Computed properties of Cu2HgSiSe2Te2 (Aem2)

This crystal was derived from Cu2HgSiSe2Te2 (Fmm2) by rearranging the Cu and Hg atoms into a pattern of space group Aem2.

We optimised the atoms and lattice with plane-wave r2SCAN in VASP, keeping the symmetry. We then ran the hybrid HSE06 (VASP) on the result. For comparison we relaxed it with PBEsol (VASP).

Computing times, on virtual CPUs of a shared AMD EPYC server
Method | k-points | One run
r2SCAN (VASP) | 4×4×4 | not given
r2SCAN (GPAW) | 4×4×4 | 10 min on 8 CPUs
PBEsol (VASP) | 4×4×4 | not given
MS-PBEl (VASP) | 4×4×4 | not given
HSE06 (VASP) | 4×4×4 | not given
One run is the wall time to compute the 16-atom cell from scratch, at fixed geometry with those k-points, plus any analysis of its bands, orbitals and charges, which differs between methods. HSE06 (VASP) takes its exact exchange from every second k-point along each axis.

Spin-orbit coupling is left out of the properties listed below, though the crystal holds Hg and Te.

The crystal is orthorhombic (Aem2). Its primitive cell in fractional coordinates:
a, b, c = 7.142, 7.142, 8.424 Å; α, β, γ = 90°, 90°, 108.5°
Si 0.2303 0.7697 0.4934
Si 0.7303 0.2697 0.0066
Cu 0.758 0.742 0.25
Cu 0.258 0.242 0.25
Cu 0.7349 0.2651 0.468
Cu 0.2349 0.7651 0.032
Hg 0.2373 0.2627 0.75
Hg 0.7373 0.7627 0.75
Se 0.1117 0.8883 0.2705
Se 0.6396 0.3604 0.7602
Se 0.1396 0.8604 0.7398
Se 0.6117 0.3883 0.2295
Te 0.605 0.8892 0.4751
Te 0.105 0.3892 0.0249
Te 0.1108 0.395 0.4751
Te 0.6108 0.895 0.0249

Property | Method and value
Band gap (eV) | r2SCAN gives 0.50, HSE06 gives 1.17, PBEsol gives 0.12
Formation energy (eV/atom) | r2SCAN gives −0.211, PBEsol gives −0.142
Volume per atom (Å³) | r2SCAN gives 25.47, PBEsol gives 24.80
Harmonic-mean electron mass (m_e) | r2SCAN gives 0.080

In r2SCAN the gap is direct in this ordered cell.

At 0 K, the machine-learned potential PET-MAD-S 1.6 finds no imaginary vibration at the zone centre. In r2SCAN another ordering, of space group Fmm2, lies 27 meV/atom lower.